Relaxed structures: BeBr2

Superlattices of BeBr2 and BeCl2 were built with (010) interfaces. Each has n planes of Br and then n of Cl, and n was varied. Each stands free: its atoms and lattice relaxed, so the two kinds of layer share one in-plane lattice. The two pure crystals are given unstrained, in the same structure.

BeBr2 (Ibam), relaxed in LDA (GPAW):
{"group": "Ibam", "cell": {"a": 5.355, "b": 10.033, "c": 5.445}, "sites": [["Be", "4a", 0, 0, 0.25], ["Br", "8j", 0.2229, 0.1191, 0]]}

BeBr2 (Ibam), relaxed in r2SCAN+rVV10 (VASP):
{"group": "Ibam", "cell": {"a": 5.484, "b": 10.351, "c": 5.527}, "sites": [["Be", "4a", 0, 0, 0.25], ["Br", "8j", 0.219, 0.1164, 0]]}

BeBrCl (Ima2), 1 + 1 superlattice, relaxed in PBE+D3(BJ) (VASP):
{"group": "Ima2", "cell": {"a": 5.337, "b": 5.428, "c": 10.12}, "sites": [["Be", "4a", 0, 0, 0.2536], ["Br", "4b", 0.25, 0.2299, 0.1344], ["Cl", "4b", 0.25, 0.6951, 0.862]]}

BeBrCl (Ima2), 1 + 1 superlattice, relaxed in LDA (GPAW):
{"group": "Ima2", "cell": {"a": 5.283, "b": 5.235, "c": 9.681}, "sites": [["Be", "4a", 0, 0, 0.2537], ["Br", "4b", 0.25, 0.7364, 0.6303], ["Cl", "4b", 0.25, 0.2014, 0.366]]}

BeBrCl (Ima2), 1 + 1 superlattice, relaxed in r2SCAN+rVV10 (VASP):
{"group": "Ima2", "cell": {"a": 5.362, "b": 5.394, "c": 10.007}, "sites": [["Be", "4a", 0, 0, 0.7538], ["Br", "4b", 0.25, 0.7311, 0.1333], ["Cl", "4b", 0.25, 0.1963, 0.8629]]}

BeBrCl (Pccm), 2 + 2 superlattice, relaxed in PBE+D3(BJ) (VASP):
{"group": "Pccm", "cell": {"a": 5.402, "b": 10.13, "c": 5.325}, "sites": [["Be", "2e", 0, 0, 0.25], ["Be", "2h", 0.5, 0.5, 0.25], ["Br", "4q", 0.2235, 0.1218, 0.5], ["Cl", "4q", 0.2959, 0.3937, 0]]}

BeBrCl (Pccm), 2 + 2 superlattice, relaxed in LDA (GPAW):
{"group": "Pccm", "cell": {"a": 5.213, "b": 9.671, "c": 5.273}, "sites": [["Be", "2e", 0, 0, 0.25], ["Be", "2h", 0.5, 0.5, 0.25], ["Br", "4q", 0.2295, 0.1264, 0.5], ["Cl", "4q", 0.2895, 0.3897, 0]]}
